Relaxed structures: IrPtAl2

Biaxial strain was applied to IrPtAl2 in the (001) plane. Positive strain is tensile. The atoms and the rest of the lattice relaxed, so that the only stress is the imposed one.

IrPtAl2 (P4/mmm), +1% biaxial strain in the (001) plane, relaxed in PBE (VASP):
{"group": "P4/mmm", "cell": {"a": 2.927, "c": 6.707}, "sites": [["Al", "2g", 0, 0, 0.2601], ["Ir", "1d", 0.5, 0.5, 0.5], ["Pt", "1c", 0.5, 0.5, 0]]}

IrPtAl2 (P4/mmm), +2% biaxial strain in the (001) plane, relaxed in PBE (VASP):
{"group": "P4/mmm", "cell": {"a": 2.956, "c": 6.604}, "sites": [["Al", "2g", 0, 0, 0.2586], ["Ir", "1d", 0.5, 0.5, 0.5], ["Pt", "1c", 0.5, 0.5, 0]]}

IrPtAl2 (P4/mmm), +3% biaxial strain in the (001) plane, relaxed in PBE (VASP):
{"group": "P4/mmm", "cell": {"a": 2.985, "c": 6.489}, "sites": [["Al", "2g", 0, 0, 0.2572], ["Ir", "1d", 0.5, 0.5, 0.5], ["Pt", "1c", 0.5, 0.5, 0]]}

IrPtAl2 (P4/mmm), +3% biaxial strain in the (001) plane, other dimensions held, relaxed in PBE (VASP):
{"group": "P4/mmm", "cell": {"a": 2.985, "c": 6.805}, "sites": [["Al", "2g", 0, 0, 0.2609], ["Ir", "1d", 0.5, 0.5, 0.5], ["Pt", "1c", 0.5, 0.5, 0]]}
